Relaxed structures: PbSi7

In PbSi7, every Pb atom was replaced by C or Ge. Each began in the structure of PbSi7, and the atoms and the lattice relaxed within its symmetry.

PbSi7 (R3m), relaxed in r2SCAN:
{"group": "R3m", "cell": {"a": 3.96, "c": 39.183}, "sites": [["Pb", "3a", 0, 0, 0.8738], ["Si", "3a", 0, 0, 0.0605], ["Si", "3a", 0, 0, 0.1208], ["Si", "3a", 0, 0, 0.3148], ["Si", "3a", 0, 0, 0.3751], ["Si", "3a", 0, 0, 0.5697], ["Si", "3a", 0, 0, 0.6292], ["Si", "3a", 0, 0, 0.806]]}

GeSi7 (R3m), held on the lattice of PbSi7, relaxed in r2SCAN:
{"group": "R3m", "cell": {"a": 3.959, "c": 39.189}, "sites": [["Ge", "3a", 0, 0, 0.125], ["Si", "3a", 0, 0, 0.1884], ["Si", "3a", 0, 0, 0.3746], ["Si", "3a", 0, 0, 0.4364], ["Si", "3a", 0, 0, 0.6251], ["Si", "3a", 0, 0, 0.6872], ["Si", "3a", 0, 0, 0.8757], ["Si", "3a", 0, 0, 0.9377]]}

GeSi7 (R3m), held on the lattice of PbSi7, relaxed in PBEsol:
{"group": "R3m", "cell": {"a": 3.944, "c": 39.128}, "sites": [["Ge", "3a", 0, 0, 0.125], ["Si", "3a", 0, 0, 0.1884], ["Si", "3a", 0, 0, 0.3745], ["Si", "3a", 0, 0, 0.4363], ["Si", "3a", 0, 0, 0.6251], ["Si", "3a", 0, 0, 0.6871], ["Si", "3a", 0, 0, 0.8757], ["Si", "3a", 0, 0, 0.9377]]}
